Crystal record: Mo3Fe3AlGe (Pm)

This crystal was modelled from Mo3Fe3SnGe (Pm; itself made from Mn3Sn by substitution) by replacing Sn by Al.

How was it computed?
Structure relaxed by PBE in the program GPAW. Also run on that structure: r2SCAN (VASP).

Computing times, on virtual CPUs of a shared server
Method | k-points | One run
PBE (GPAW) | 7×8×7 | 5.8 min on 8 CPUs
r2SCAN (VASP) | 7×8×7 | not given
One run is the wall time to compute the 8-atom cell from scratch, at fixed geometry with those k-points, plus any analysis of its bands, orbitals and charges, which differs between methods.

The density of states is a broadened average over interpolated bands, and can be 20% or more from the value at the Fermi level itself. The spins were started parallel, and another order may lie lower.

What does the calculation predict?
Property | Method and value
Formation energy (eV/atom) | PBE gives 0.003
Spin moment per atom (μB) | PBE gives 0.76, r2SCAN gives 0.89
Volume per atom (Å³) | PBE gives 13.95
Density of states at E_F (states/eV per atom) | PBE gives 0.79, r2SCAN gives 0.53

It has no band gap in PBE, and the states at the Fermi level are mainly Fe d and Mo d. The machine-learned potential SevenNet-l3i5 has no result, as it relaxes the parent to another structure.

Where are the atoms?
The crystal is monoclinic (Pm). Its primitive cell in fractional coordinates:
a, b, c = 5.438, 4.408, 5.417 Å; α, β, γ = 90°, 120.77°, 90°
Fe 0.8478 0 0.6726
Fe 0.3066 0 0.1587
Fe 0.1806 0.5 0.3302
Ge 0.6644 0.5 0.3416
Mo 0.8306 0 0.1616
Mo 0.1664 0.5 0.841
Mo 0.6732 0.5 0.8419
Al 0.3303 0 0.6524